Relaxed structures: V3Re4Si

In V3Re4Si, every V atom was replaced by Ti or Ta. Each began in the structure of V3Re4Si, and the atoms and the lattice relaxed within its symmetry.

Ti3Re4Si (Pmmm), relaxed in PBEsol (VASP):
{"group": "Pmmm", "cell": {"a": 3.104, "b": 4.275, "c": 8.605}, "sites": [["Re", "1f", 0.5, 0.5, 0], ["Re", "1h", 0.5, 0.5, 0.5], ["Re", "2s", 0.5, 0, 0.2588], ["Si", "1c", 0, 0, 0.5], ["Ti", "1a", 0, 0, 0], ["Ti", "2r", 0, 0.5, 0.2558]]}

Ta3Re4Si (Pmmm), relaxed in PBEsol (VASP):
{"group": "Pmmm", "cell": {"a": 3.155, "b": 4.407, "c": 8.801}, "sites": [["Re", "1f", 0.5, 0.5, 0], ["Re", "1h", 0.5, 0.5, 0.5], ["Re", "2s", 0.5, 0, 0.2571], ["Si", "1c", 0, 0, 0.5], ["Ta", "1a", 0, 0, 0], ["Ta", "2r", 0, 0.5, 0.2567]]}

Ta3Re4Si (Pmmm), held on the lattice of V3Re4Si, relaxed in r2SCAN (VASP):
{"group": "Pmmm", "cell": {"a": 3.026, "b": 4.235, "c": 8.503}, "sites": [["Re", "1f", 0.5, 0.5, 0], ["Re", "1h", 0.5, 0.5, 0.5], ["Re", "2s", 0.5, 0, 0.2589], ["Si", "1c", 0, 0, 0.5], ["Ta", "1a", 0, 0, 0], ["Ta", "2r", 0, 0.5, 0.2569]]}

Ta3Re4Si (Pmmm), held on the lattice of V3Re4Si, relaxed in PBEsol (VASP):
{"group": "Pmmm", "cell": {"a": 3.009, "b": 4.213, "c": 8.479}, "sites": [["Re", "1f", 0.5, 0.5, 0], ["Re", "1h", 0.5, 0.5, 0.5], ["Re", "2s", 0.5, 0, 0.2589], ["Si", "1c", 0, 0, 0.5], ["Ta", "1a", 0, 0, 0], ["Ta", "2r", 0, 0.5, 0.2562]]}
